Relaxed structures: Pd2Cl5F3

In Pd2Cl5F3, every Pd atom was replaced by Ni or Pt. Each began in the structure of Pd2Cl5F3, and the atoms and the lattice relaxed within its symmetry.

Pd2Cl5F3 (Cm), relaxed in PBEsol:
{"group": "Cm", "cell": {"a": 9.47, "b": 7.634, "c": 6.894, "beta": 131.45}, "sites": [["Cl", "2a", 0.1771, 0.5, 0.6817], ["Cl", "4b", 0.0008, 0.1948, 0.2513], ["Cl", "4b", 0.0044, 0.2116, 0.7539], ["F", "2a", 0.2009, 0.5, 0.2457], ["F", "2a", 0.2877, 0, 0.2429], ["F", "2a", 0.3293, 0, 0.8688], ["Pd", "2a", 0.497, 0, 0.2324], ["Pd", "2a", 0.4974, 0.5, 0.9721]]}

Pd2Cl5F3 (Cm), relaxed in PBE0:
{"group": "Cm", "cell": {"a": 9.76, "b": 7.666, "c": 7.15, "beta": 132.06}, "sites": [["Cl", "2a", 0.004, 0, 0.3218], ["Cl", "4b", 0.2392, 0.2081, 0.2388], ["Cl", "4b", 0.2584, 0.3026, 0.7561], ["F", "2a", 0.0578, 0, 0.7713], ["F", "2a", 0.4453, 0, 0.7493], ["F", "2a", 0.4496, 0, 0.1171], ["Pd", "2a", 0.0282, 0, 0.0282], ["Pd", "2a", 0.2658, 0, 0.7685]]}

Pd2Cl5F3 (Cm), relaxed in HSE06:
{"group": "Cm", "cell": {"a": 9.764, "b": 7.668, "c": 7.151, "beta": 132.06}, "sites": [["Cl", "2a", 0.4959, 0.5, 0.678], ["Cl", "4b", 0.2415, 0.1972, 0.2438], ["Cl", "4b", 0.2609, 0.2918, 0.7613], ["F", "2a", 0.0503, 0.5, 0.8829], ["F", "2a", 0.0547, 0.5, 0.2505], ["F", "2a", 0.4423, 0.5, 0.2288], ["Pd", "2a", 0.2343, 0.5, 0.2316], ["Pd", "2a", 0.4719, 0.5, 0.9719]]}

Pt2Cl5F3 (Cm), relaxed in r2SCAN:
{"group": "Cm", "cell": {"a": 9.716, "b": 7.739, "c": 7.037, "beta": 132.66}, "sites": [["Cl", "2a", 0.3196, 0, 0.3174], ["Cl", "4b", 0.4964, 0.289, 0.2403], ["Cl", "4b", 0.497, 0.3022, 0.7499], ["F", "2a", 0.1745, 0.5, 0.1355], ["F", "2a", 0.2115, 0.5, 0.7584], ["F", "2a", 0.3037, 0, 0.7598], ["Pt", "2a", 0.0016, 0, 0.026], ["Pt", "2a", 0.0023, 0.5, 0.7685]]}

Pt2Cl5F3 (Cm), relaxed in PBE0:
{"group": "Cm", "cell": {"a": 9.83, "b": 7.698, "c": 7.162, "beta": 132.91}, "sites": [["Cl", "2a", 0.4979, 0.5, 0.6798], ["Cl", "4b", 0.2421, 0.198, 0.2453], ["Cl", "4b", 0.2606, 0.2905, 0.7622], ["F", "2a", 0.045, 0.5, 0.8738], ["F", "2a", 0.0506, 0.5, 0.2461], ["F", "2a", 0.4464, 0.5, 0.2334], ["Pt", "2a", 0.2343, 0.5, 0.2325], ["Pt", "2a", 0.4743, 0.5, 0.9735]]}

Pt2Cl5F3 (Cm), relaxed in HSE06:
{"group": "Cm", "cell": {"a": 9.832, "b": 7.698, "c": 7.164, "beta": 132.9}, "sites": [["Cl", "2a", 0.0023, 0, 0.3203], ["Cl", "4b", 0.2394, 0.2096, 0.2378], ["Cl", "4b", 0.258, 0.3022, 0.7548], ["F", "2a", 0.0536, 0, 0.7666], ["F", "2a", 0.4493, 0, 0.7538], ["F", "2a", 0.4548, 0, 0.126], ["Pt", "2a", 0.0257, 0, 0.0266], ["Pt", "2a", 0.2656, 0, 0.7674]]}

Ni2Cl5F3 (Cm), held on the lattice of Pd2Cl5F3, spin-polarized, relaxed in PBEsol:
{"group": "Cm", "cell": {"a": 9.47, "b": 7.635, "c": 6.895, "beta": 131.45}, "sites": [["Cl", "2a", 0.3381, 0, 0.3236], ["Cl", "4b", 0.0007, 0.1954, 0.7514], ["Cl", "4b", 0.4903, 0.3661, 0.2802], ["F", "2a", 0.148, 0.5, 0.099], ["F", "2a", 0.2097, 0.5, 0.7656], ["F", "2a", 0.3145, 0, 0.7414], ["Ni", "2a", 0.0001, 0, 0.9931], ["Ni", "2a", 0.0078, 0.5, 0.7601]]}

Ni2Cl5F3 (Cm), held on the lattice of Pd2Cl5F3, spin-polarized, relaxed in r2SCAN:
{"group": "Cm", "cell": {"a": 9.582, "b": 7.724, "c": 7.009, "beta": 131.93}, "sites": [["Cl", "2a", 0.3379, 0, 0.3242], ["Cl", "4b", 0.0021, 0.2034, 0.751], ["Cl", "4b", 0.4913, 0.3683, 0.2862], ["F", "2a", 0.1464, 0.5, 0.0926], ["F", "2a", 0.2094, 0.5, 0.7701], ["F", "2a", 0.3179, 0, 0.74], ["Ni", "2a", 0.008, 0.5, 0.7592], ["Ni", "2a", 0.4935, 0.5, 0.9855]]}

Ni2Cl5F3 (Cm), held on the lattice of Pd2Cl5F3, spin-polarized, relaxed in HSE06:
{"group": "Cm", "cell": {"a": 9.761, "b": 7.67, "c": 7.152, "beta": 132.07}, "sites": [["Cl", "2a", 0.4947, 0.5, 0.3341], ["Cl", "4b", 0.2501, 0.3313, 0.7412], ["Cl", "4b", 0.3036, 0.1309, 0.2971], ["F", "2a", 0.0646, 0, 0.7784], ["F", "2a", 0.4034, 0, 0.7265], ["F", "2a", 0.4274, 0, 0.0745], ["Ni", "2a", 0.009, 0, 0.0045], ["Ni", "2a", 0.2395, 0, 0.7512]]}
